Triclinic CsKSb2STe2Se from first principles

CsKSb2STe2Se was built from Rb2Sb2SSe3 (P1) by replacing 66.7% of the Se by Te in an ordered pattern, then replacing Rb by K, then replacing 50% of the K by Cs in an ordered pattern.

Our DFT code relaxed the cell in HSE06, with our DFT code's soft PAW datasets, plane waves to 420 eV, Gaussian smearing of 0.02 eV, and energies, forces and stresses corrected to twice the k-points along each axis by r2SCAN's change. A copy was also relaxed with r2SCAN (our DFT code) and the machine-learned potential PET-MAD-S 1.6.

Computing times, on virtual CPUs of a shared AMD EPYC server
Method | k-points | One run
HSE06 (our DFT code) | 3×3×3 | 1.7 min on 2 CPUs
r2SCAN (our DFT code) | 4×4×4 | 2.7 min on 1 CPU
TPSS (VASP) | 4×4×4 | not given
TPSSh (VASP) | 2×2×2 | not given
PET-MAD-S 1.6 | n/a | under 1 s on 1 CPU
One run is the wall time to compute the 8-atom cell from scratch, at fixed geometry with those k-points, plus any analysis of its bands, orbitals and charges, which differs between methods. Semilocal runs correct the energies, forces and stresses of HSE06 (our DFT code) for a coarse k-mesh, and a single run's time leaves them out.

Spin-orbit coupling is left out of the properties listed below, though the crystal holds Sb and Te. The formation energy's elemental references include the S8 molecule. The HSE06 k-mesh is coarse, which can put its gap about 0.05 eV off.

The crystal is triclinic (P1). Its primitive cell in extended XYZ format, in Å:
8
Lattice="6.932 -0.1686 0.5506 -0.8514 7.0475 -0.1695 -1.8181 -2.856 6.6459" pbc="T T T"
S 3.414 0.398 0.466
Te 1.163 -0.007 3.837
Te 4.332 3.06 3.262
Se 4.213 0.353 6.269
Cs 5.986 6.801 0.554
K 0.83 3.532 3.913
Sb 3.542 2.756 0.251
Sb 3.906 0.331 3.595

At 0 K, HSE06 finds no imaginary vibration at the zone centre, though PBEsol in our DFT code finds a vibration that is very soft or unstable. Its HSE06 energy of mixing from K2Sb2STe2Se and Cs2Sb2STe2Se in the P1 structure is −5 meV/atom.

Property | HSE06 | r2SCAN | PET-MAD-S 1.6
Band gap (eV) | 1.89 | 1.46 | n/a
Formation energy (eV/atom) | −0.677 | −0.725 | −0.738
Volume per atom (Å³) | 41.09 | 40.27 | 40.07
Bulk modulus (GPa) | n/a | n/a | 11

In HSE06 the gap is indirect. Local-orbital PBEsol in the program CP2K disagrees on the band gap, giving 0.95 eV.